Y6Ni2LiCu3Al6 (P-6)

Y6Ni2LiCu3Al6 was derived from Y3NiCu2Al3 (P-62m) by replacing 25% of the Cu by Li in an ordered pattern.

The geometry is from PBEsol (Quantum ESPRESSO, 45 Ry cutoff) under symmetry constraints. Single-point runs followed with r2SCAN (GPAW). Values from the machine-learned potential PET-OMat-S follow a separate relaxation.

Computing times, on virtual CPUs of a shared Intel Xeon server
Method | k-points | One run
PBEsol (Quantum ESPRESSO) | 5×5×4 | 4.4 min on 8 CPUs
r2SCAN (GPAW) | 5×5×4 | not given
PET-OMat-S | n/a | under 1 s on 1 CPU
PBEsol+DMFT (w2dynamics) | 6×6×4 | not given
One run is the wall time to compute the 18-atom cell from scratch, at fixed geometry with those k-points, plus any analysis of its bands, orbitals and charges, which differs between methods. DMFT's k-points and times are for primitive cells, which can have fewer atoms, and one run covers its bands and all the iterations of its loop.

The properties listed below are for a state with no moment on Ni. The density of states is a broadened average over interpolated bands, and can be 20% or more from the value at the Fermi level itself.

The crystal is hexagonal (P-6). Its primitive cell in POSCAR format:
Y6Ni2LiCu3Al6
1.0
6.9325 0 0
-3.4662 6.0037 0
0 0 8.0273
Al Ni Li Cu Y
6 2 1 3 6
Direct
0.0076 0.2315 0.25
0.9978 0.2298 0.75
0.2239 0.9924 0.25
0.232 0.0022 0.75
0.7685 0.7761 0.25
0.7702 0.768 0.75
0 0 0.9983
0 0 0.5017
0.6667 0.3333 0.25
0.6667 0.3333 0.75
0.3333 0.6667 0.25
0.3333 0.6667 0.75
0.0045 0.593 0.9932
0.0045 0.593 0.5068
0.5885 0.9955 0.9932
0.5885 0.9955 0.5068
0.407 0.4115 0.9932
0.407 0.4115 0.5068

Formation energy (eV/atom): PBEsol gives −0.468, PET-OMat-S gives −0.467
Volume per atom (Å³): PBEsol gives 18.56, PET-OMat-S gives 19.17
Bulk modulus (GPa): PET-OMat-S gives 74
Density of states within 0.4 eV of E_F (states/eV per atom): PBEsol gives 0.75, r2SCAN gives 0.69

It has no band gap in PBEsol. Dynamical mean-field theory (PBEsol+DMFT in w2dynamics; U = 8.5 eV and J = 0.93 eV on Ni d) describes the paramagnet at 600 K. Such results depend on U and J. The paramagnet is a Fermi liquid. It has a mass enhancement of 1.0 and no large unscreened d moment.

At 0 K, PET-OMat-S finds no imaginary vibration at the zone centre.